Relaxed structures: Ag2Ga2TeSe3

In Ag2Ga2TeSe3, one Ga atom in 8 was replaced by Mg, Zn or Pb. All runs used one cell of 32 atoms, in which the atoms and the lattice relaxed.

Ag2Ga2TeSe3 (Fmm2), relaxed in r2SCAN+rVV10:
{"group": "Fmm2", "cell": {"a": 7.936, "b": 8.143, "c": 12.745}, "sites": [["Ag", "8d", 0.2259, 0, 0.2442], ["Ga", "8c", 0, 0.244, 0.5035], ["Se", "4a", 0, 0, 0.395], ["Se", "8b", 0.25, 0.25, 0.1155], ["Te", "4a", 0, 0, 0.8785]]}

Mg substituting for Ga in Ag2Ga2TeSe3 (Fmm2), 1 in 8, relaxed in r2SCAN:
32
Lattice="0 8.2742 -0.0057 7.9495 -4.1329 -6.402 -7.9495 4.1413 -6.4076" pbc="T T T"
Se 0.129 6.217 -11.218
Se -0.029 2.081 -11.048
Mg -1.987 6.132 -9.779
Ga 1.979 6.275 -9.723
Ga 1.968 2.029 -9.646
Ga -1.987 2.113 -9.524
Se 1.957 -0.006 -8.278
Se -1.987 4.112 -8.213
Te 1.957 4.177 -8.086
Te -1.987 8.286 -8.021
Ag 0.181 0.012 -6.31
Ag 3.726 -0.047 -6.338
Ag -3.773 4.119 -6.312
Ag -0.202 4.119 -6.312
Ag 4.104 4.191 -6.337
Ag 7.82 4.191 -6.337
Ag -7.701 8.227 -6.343
Ag -4.156 8.287 -6.316
Se 3.845 2.075 -4.81
Se -3.94 2.07 -4.656
Se -0.035 2.07 -4.656
Se -3.978 6.205 -4.667
Se 0.003 6.205 -4.667
Se 4.004 -2.06 -4.641
Ga 1.996 2.134 -3.315
Ga -1.987 2.02 -3.212
Ga 2.007 6.162 -3.244
Ga -1.987 6.26 -3.227
Se 2.018 4.127 -1.876
Se -1.987 8.277 -1.82
Te 2.018 0.036 -1.679
Te -1.987 4.141 -1.617

Mg substituting for Ga in Ag2Ga2TeSe3 (Fmm2), 1 in 8, relaxed in PBEsol:
32
Lattice="0 8.2883 -0.0039 7.937 -4.1412 -6.2531 -7.937 4.1471 -6.257" pbc="T T T"
Se 0.127 6.224 -10.996
Se -0.031 2.085 -10.835
Mg -1.984 6.138 -9.553
Ga 1.971 6.285 -9.488
Ga 1.963 2.028 -9.421
Ga -1.984 2.121 -9.303
Se 1.941 -0.009 -8.044
Se -1.984 4.12 -7.981
Te 1.955 4.18 -7.871
Te 5.953 0.005 -7.808
Te -1.984 8.3 -7.814
Ag 3.737 -0.047 -6.19
Ag -3.789 4.129 -6.152
Ag -0.179 4.129 -6.152
Ag 4.095 4.196 -6.181
Ag 7.81 4.196 -6.181
Ag -7.705 8.241 -6.194
Ag 0.164 0.009 -6.143
Ag -4.132 8.297 -6.147
Se 3.842 2.077 -4.739
Se 3.999 -2.062 -4.578
Se -3.94 2.074 -4.583
Se -0.028 2.074 -4.583
Se -3.974 6.212 -4.597
Se 0.005 6.212 -4.597
Ga 1.998 2.138 -3.231
Ga 2.006 6.169 -3.168
Ga -1.984 6.272 -3.152
Ga -1.984 2.022 -3.138
Se 2.028 4.132 -1.791
Se -1.984 8.293 -1.74
Te 2.013 0.033 -1.614

Zn substituting for Ga in Ag2Ga2TeSe3 (Fmm2), 1 in 8, relaxed in r2SCAN:
32
Lattice="0 8.2325 -0.005 7.8952 -4.1125 -6.4112 -7.8952 4.12 -6.4162" pbc="T T T"
Se -0.017 2.066 -11.095
Se 0.026 6.185 -11.149
Ga 1.953 2.017 -9.667
Zn -1.974 6.139 -9.722
Ga 1.936 6.238 -9.714
Ga -1.974 2.109 -9.591
Se 1.955 0.001 -8.28
Se -1.974 4.133 -8.294
Te 1.932 4.14 -8.083
Te -1.974 8.217 -8.089
Ag 0.157 0.012 -6.335
Ag 3.712 0.005 -6.325
Ag -3.681 4.09 -6.332
Ag -0.267 4.09 -6.332
Ag 4.079 4.122 -6.34
Ag 7.764 4.122 -6.34
Ag -7.66 8.237 -6.33
Ag -4.105 8.245 -6.34
Se 3.965 -2.054 -4.679
Se -3.935 2.057 -4.667
Se -0.012 2.057 -4.667
Se 3.922 2.065 -4.733
Se -3.949 6.171 -4.685
Se 0.002 6.171 -4.685
Ga 2.011 2.118 -3.298
Ga 1.994 6.129 -3.256
Ga -1.974 2.007 -3.226
Ga -1.974 6.227 -3.24
Se 1.993 4.113 -1.868
Se -1.974 8.232 -1.83
Te 2.015 0.02 -1.666
Te -1.974 4.119 -1.629

Zn substituting for Ga in Ag2Ga2TeSe3 (Fmm2), 1 in 8, relaxed in PBEsol:
32
Lattice="0 8.2437 -0.0034 7.8775 -4.1192 -6.2657 -7.8775 4.1244 -6.2691" pbc="T T T"
Se -0.019 2.07 -10.885
Se 0.011 6.189 -10.925
Zn -1.969 6.141 -9.492
Ga 1.928 6.244 -9.489
Ga 1.949 2.015 -9.447
Ga -1.969 2.114 -9.372
Se 1.944 -0.003 -8.053
Se -1.969 4.144 -8.071
Te 1.932 4.142 -7.872
Te -1.969 8.22 -7.887
Ag 0.146 0.009 -6.177
Ag 3.719 0.004 -6.177
Ag -3.701 4.1 -6.178
Ag -0.238 4.1 -6.178
Ag 4.068 4.129 -6.184
Ag 7.749 4.129 -6.184
Ag -7.658 8.248 -6.181
Ag -4.084 8.252 -6.18
Se 3.928 2.065 -4.656
Se 3.957 -2.054 -4.615
Se -3.932 2.059 -4.6
Se -0.007 2.059 -4.6
Se -3.941 6.177 -4.619
Se 0.002 6.177 -4.619
Ga -1.969 2.008 -3.155
Ga 2.011 2.12 -3.22
Ga 1.99 6.134 -3.181
Ga -1.969 6.237 -3.167
Se 1.995 4.117 -1.787
Se -1.969 8.244 -1.751
Te 2.007 0.018 -1.603
Te -1.969 4.123 -1.568

Pb substituting for Ga in Ag2Ga2TeSe3 (Fmm2), 1 in 8, relaxed in r2SCAN:
32
Lattice="0 8.2093 -0.0887 8.1877 -4.0392 -6.3263 -8.1877 4.1701 -6.415" pbc="T T T"
Se 0.519 6.444 -11.485
Se -0.047 2.219 -10.888
Pb -2.047 5.647 -10.269
Ga 2.137 6.406 -9.782
Ga 2.04 2.144 -9.55
Ga -2.047 1.976 -9.367
Se 2.021 0.121 -8.184
Te -2.047 7.921 -8.213
Te 1.929 4.359 -8.104
Te 6.141 0.109 -7.91
Se -2.047 3.882 -7.934
Ag 4.116 4.469 -6.456
Ag -7.972 8.173 -6.371
Ag -4.143 8.224 -6.446
Ag 0.049 8.224 -6.446
Ag 3.878 -0.036 -6.282
Ag -3.989 4.146 -6.209
Ag -0.105 4.146 -6.209
Se 3.575 2.274 -5.07
Se -3.972 2.042 -4.618
Se -0.122 2.042 -4.618
Se -4.094 6.246 -4.612
Se 0 6.246 -4.612
Se 4.141 -1.951 -4.473
Ga 1.957 2.236 -3.367
Ga -2.047 2.03 -3.171
Ga 2.054 6.184 -3.224
Ga -2.047 6.26 -3.202
Se 2.073 4.16 -1.858
Se -2.047 8.275 -1.789
Te 2.165 0.189 -1.689
Ag -0.022 0.299 -0.041

Pb substituting for Ga in Ag2Ga2TeSe3 (Fmm2), 1 in 8, relaxed in PBEsol:
32
Lattice="0 8.1994 -0.0904 8.1998 -4.0312 -6.1559 -8.1998 4.1682 -6.2463" pbc="T T T"
Ag 0.159 4.162 -12.316
Se 0.508 6.468 -11.21
Se -0.041 2.212 -10.626
Pb -2.05 5.642 -10.054
Ga 2.137 6.394 -9.509
Ga 2.05 2.137 -9.286
Ga -2.05 1.993 -9.112
Te -2.05 7.912 -7.991
Se 2.061 0.116 -7.901
Te -6.004 4.349 -7.85
Te 1.904 4.349 -7.85
Te 6.15 0.106 -7.685
Se -2.05 3.936 -7.715
Ag 4.116 4.469 -6.315
Ag -4.155 8.201 -6.311
Ag 0.056 8.201 -6.311
Ag 3.941 -0.006 -6.069
Ag -3.973 4.138 -6.013
Ag -0.127 4.138 -6.013
Se 3.592 2.3 -4.964
Se -3.997 10.216 -4.634
Se -0.103 2.016 -4.544
Se -4.101 6.252 -4.531
Se 0.001 6.252 -4.531
Se 4.141 -1.956 -4.379
Ga 1.963 2.226 -3.263
Ga -2.05 2.018 -3.113
Ga 2.05 6.168 -3.13
Ga -2.05 6.256 -3.13
Se 2.039 4.147 -1.745
Se -2.05 8.27 -1.712
Ag -0.016 0.301 -0.069

Pb substituting for Ga in Ag2Ga2TeSe3 (Fmm2), 1 in 8, relaxed in r2SCAN+rVV10:
32
Lattice="0 8.1372 -0.1026 8.0826 -3.9929 -6.3166 -8.0826 4.1442 -6.4192" pbc="T T T"
Se 0.475 6.435 -11.533
Se -0.06 2.238 -10.857
Pb -2.021 5.471 -10.329
Ga 2.064 6.379 -9.811
Ga 2.012 2.165 -9.532
Ga -2.021 1.894 -9.326
Te -2.021 7.742 -8.254
Se 1.979 0.146 -8.186
Te -5.909 4.372 -8.102
Te 1.867 4.372 -8.102
Te 6.062 0.123 -7.902
Se -2.021 3.801 -7.902
Ag 4.047 4.519 -6.476
Ag -4.067 8.162 -6.471
Ag 0.026 8.163 -6.471
Ag -7.843 8.087 -6.39
Ag 3.801 -0.05 -6.288
Ag -3.926 4.123 -6.173
Ag -0.115 4.123 -6.173
Se 3.567 2.29 -5.114
Se -3.935 10.155 -4.723
Se -0.106 2.017 -4.621
Se -4.044 6.219 -4.613
Se 0.003 6.219 -4.613
Se 4.101 -1.906 -4.438
Ga 1.977 2.235 -3.391
Ga -2.021 2.015 -3.171
Ga -2.021 6.213 -3.199
Ga 2.029 6.158 -3.215
Se 2.063 4.139 -1.87
Se -2.021 8.215 -1.793
Ag -0.006 0.374 -0.057
